Relaxed structures: Si3CGe2

One point defect at a time was put into Si3CGe2: Si vacancy (site 3 of 6); Ge interstitial. The perfect cell has 36 atoms. Its lattice was held, and the atoms relaxed.

Si3CGe2 (Cm), relaxed in PBE:
{"group": "Cm", "cell": {"a": 15.836, "b": 3.637, "c": 7.385, "beta": 103.11}, "sites": [["C", "2a", 0.0747, 0.5, 0.0551], ["C", "2a", 0.4303, 0.5, 0.1989], ["Ge", "2a", 0.0841, 0.5, 0.5382], ["Ge", "2a", 0.2442, 0, 0.9031], ["Ge", "2a", 0.2574, 0, 0.3489], ["Ge", "2a", 0.4178, 0.5, 0.7152], ["Si", "2a", 0.0085, 0, 0.0312], ["Si", "2a", 0.147, 0.5, 0.8749], ["Si", "2a", 0.1602, 0.5, 0.2891], ["Si", "2a", 0.3214, 0, 0.6683], ["Si", "2a", 0.3648, 0, 0.1684], ["Si", "2a", 0.4893, 0.5, 0.4587]]}

A neutral Si vacancy (site 3 of 6) in Si3CGe2 (Cm), 36-atom cell, relaxed in PBE:
35
Lattice="-1.6709 3.6368 7.1933 -7.9181 5.4552 0.0043 -7.9181 -5.4552 0.0043" pbc="T T T"
Si -7.804 -1.825 0.223
Si -15.741 0.016 0.214
Si -7.843 1.813 0.246
C -6.783 -3.652 0.446
C -6.805 0.019 0.404
C -6.846 3.634 0.416
Si -2.408 1.836 1.012
Si -10.367 3.638 1.203
Si -10.391 -0.012 1.342
C -9.344 -1.813 1.408
C -1.443 0.019 1.39
C -9.374 1.799 1.442
Si -5.829 0.005 2.085
Si -5.902 3.654 2.123
Si -13.78 1.789 2.168
Ge -4.4 1.854 2.386
Ge -12.339 3.616 2.589
Ge -12.357 -0.027 2.913
Si -8.87 -1.787 3.289
Si -8.888 1.777 3.318
Si -8.89 5.467 3.277
Ge -7.443 0 3.863
Ge -15.46 1.832 3.922
Ge -7.556 3.625 3.895
Si -3.886 1.989 4.744
Si -11.826 3.459 4.924
Ge -10.442 -1.453 5.115
Ge -10.445 5.456 5.15
Ge -10.445 1.438 5.157
Ge -5.371 5.474 6.026
Si -7.03 0.003 6.312
Si -14.981 1.731 6.322
Si -7.035 3.727 6.284
Ge -5.56 1.865 6.433
Ge -13.536 3.587 6.604

A neutral Ge interstitial in Si3CGe2 (Cm), 36-atom cell, relaxed in PBE:
37
Lattice="-1.6709 3.6368 7.1933 -7.9181 5.4552 0.0043 -7.9181 -5.4552 0.0043" pbc="T T T"
Si -7.83 -1.853 0.245
Si -15.72 0.054 0.215
Si -7.842 1.983 0.265
C -6.778 -3.622 0.378
C -6.893 0.054 0.445
C -6.807 3.703 0.368
Si -10.646 -0.919 1.049
Ge -10.744 1.325 1.009
Si -2.418 1.716 1.229
Si -10.311 3.947 1.219
C -1.41 0.1 1.42
C -9.294 -2.147 1.475
C -9.188 2.428 1.528
Si -5.934 0.021 2.118
Si -13.752 1.83 2.076
Si -5.974 3.592 2.108
Ge -12.453 -0.095 2.542
Ge -4.457 1.816 2.505
Ge -12.342 3.694 2.511
Si -8.866 -1.852 3.328
Si -8.885 1.976 3.34
Si -8.892 5.5 3.317
Ge -7.624 0.073 3.801
Ge -15.406 1.81 3.859
Ge -7.513 3.715 3.967
Si -11.865 0.013 4.808
Si -4 1.874 4.805
Si -11.853 3.676 4.811
Ge -10.43 -1.802 5.158
Ge -10.448 1.843 5.176
Ge -10.459 5.525 5.19
Si -7.089 0.048 6.205
Si -15.034 1.744 6.223
Ge -13.65 3.576 6.276
Si -7.109 3.693 6.348
Ge -5.596 1.871 6.508
Ge -5.549 5.461 6.516
